Relaxed structures: SnGe3

In SnGe3, every Sn atom was replaced by Si or Pb. Each began in the structure of SnGe3, and the atoms and the lattice relaxed within its symmetry.

SnGe3 (I-42d), relaxed in r2SCAN (VASP):
{"group": "I-42d", "cell": {"a": 5.908, "c": 11.752}, "sites": [["Ge", "4b", 0, 0, 0.5], ["Ge", "8d", 0.2249, 0.25, 0.625], ["Sn", "4a", 0, 0, 0]]}

SnGe3 (I-42d), relaxed in PBEsol (VASP):
{"group": "I-42d", "cell": {"a": 5.898, "c": 11.737}, "sites": [["Ge", "4b", 0, 0, 0.5], ["Ge", "8d", 0.2249, 0.25, 0.625], ["Sn", "4a", 0, 0, 0]]}

SnGe3 (I-42d), relaxed in LAK (VASP):
{"group": "I-42d", "cell": {"a": 6.035, "c": 12.01}, "sites": [["Ge", "4b", 0, 0, 0.5], ["Ge", "8d", 0.2259, 0.25, 0.625], ["Sn", "4a", 0, 0, 0]]}

SiGe3 (I-42d), relaxed in r2SCAN (VASP):
{"group": "I-42d", "cell": {"a": 5.607, "c": 11.214}, "sites": [["Ge", "4b", 0, 0, 0.5], ["Ge", "8d", 0.242, 0.25, 0.125], ["Si", "4a", 0, 0, 0]]}

SiGe3 (I-42d), relaxed in PBEsol (VASP):
{"group": "I-42d", "cell": {"a": 5.603, "c": 11.206}, "sites": [["Ge", "4b", 0, 0, 0.5], ["Ge", "8d", 0.242, 0.25, 0.125], ["Si", "4a", 0, 0, 0]]}

PbGe3 (I-42d), relaxed in PBEsol (VASP):
{"group": "I-42d", "cell": {"a": 6.007, "c": 11.881}, "sites": [["Ge", "4b", 0, 0, 0.5], ["Ge", "8d", 0.215, 0.25, 0.625], ["Pb", "4a", 0, 0, 0]]}

PbGe3 (I-42d), relaxed in LAK (VASP):
{"group": "I-42d", "cell": {"a": 6.169, "c": 12.188}, "sites": [["Ge", "4b", 0, 0, 0.5], ["Ge", "8d", 0.2143, 0.25, 0.625], ["Pb", "4a", 0, 0, 0]]}

PbGe3 (I-42d), held on the lattice of SnGe3, relaxed in r2SCAN (VASP):
{"group": "I-42d", "cell": {"a": 5.909, "c": 11.753}, "sites": [["Ge", "4b", 0, 0, 0.5], ["Ge", "8d", 0.2146, 0.25, 0.625], ["Pb", "4a", 0, 0, 0]]}

PbGe3 (I-42d), held on the lattice of SnGe3, relaxed in PBEsol (VASP):
{"group": "I-42d", "cell": {"a": 5.898, "c": 11.736}, "sites": [["Ge", "4b", 0, 0, 0.5], ["Ge", "8d", 0.2147, 0.25, 0.625], ["Pb", "4a", 0, 0, 0]]}
